La4Pb3 (R-3)

This crystal was built from La4In3 (R-3) by replacing In by Pb.

How was it computed?
We optimised the atoms and lattice with plane-wave PBEsol in our DFT code, keeping the symmetry. For comparison we relaxed it with the hybrid HSE06 (our DFT code) and the machine-learned potential PET-MAD-S 1.6.

Computing times, on virtual CPUs of a shared AMD EPYC server
Method | k-points | One run
PBEsol (our DFT code) | 5×5×5 | 94 s on 1 CPU
r2SCAN (our DFT code) | 5×5×5 | 44 s on 2 CPUs
HSE06 (our DFT code) | 5×5×5 | 64 s on 12 CPUs
HISS (our DFT code) | 5×5×5 | 62 s on 12 CPUs
PET-MAD-S 1.6 | n/a | under 1 s on 1 CPU
One run is the wall time to compute the 14-atom cell from scratch, at fixed geometry with those k-points, plus any analysis of its bands, orbitals and charges, which differs between methods.

An atom moved by 0.9 Å as the cell relaxed, so its bonds may not be those that it was built with. The cell's proportions changed by 28% as it relaxed. HSE06 tends to make a metal's bands too wide and its moments too large, so a GGA is often nearer to measurement. The density of states is a broadened average over interpolated bands, and can be 20% or more from the value at the Fermi level itself. A review of the runs doubts the volume per atom, density of states and formation energy from HSE06 (our DFT code), as this method may have relaxed the cell to another structure than the given one.

What does the calculation predict?
Method | Formation energy (eV/atom) | Volume per atom (Å³) | Bulk modulus (GPa) | Density of states within 0.4 eV of E_F (states/eV per atom)
PBEsol | −0.607 | 32.95 | 45 | 0.91
HSE06 | −0.792 | 35.46 | n/a | 0.33
PET-MAD-S 1.6 | −0.804 | 34.16 | 46 | n/a

It has no band gap in PBEsol, and the states at the Fermi level are mainly La d and Pb p. It has none in HSE06 either. PBEsol in the program GPAW has no result, as it didn't converge within the allowed steps. LDA in the program GPAW has no result, as it didn't converge within the allowed steps.

What is known of its stability?
At 0 K, PBEsol finds no imaginary vibration at the zone centre. r2SCAN in our DFT code and the hybrid HISS in our DFT code relax the crystal into a higher symmetry, or very nearly so.

Where are the atoms?
The crystal is trigonal (R-3). Its primitive cell in POSCAR format:
La4Pb3
1.0
6.9479 4.0114 2.7585
-6.9479 4.0114 2.7585
0 -8.0227 2.7585
Pb La
6 8
Direct
0.4558 0.0845 0.2084
0.5442 0.9155 0.7916
0.0845 0.2084 0.4558
0.9155 0.7916 0.5442
0.2084 0.4558 0.0845
0.7916 0.5442 0.9155
0 0 0
0.5 0.5 0.5
0.1572 0.6426 0.7821
0.8428 0.3574 0.2179
0.6426 0.7821 0.1572
0.3574 0.2179 0.8428
0.7821 0.1572 0.6426
0.2179 0.8428 0.3574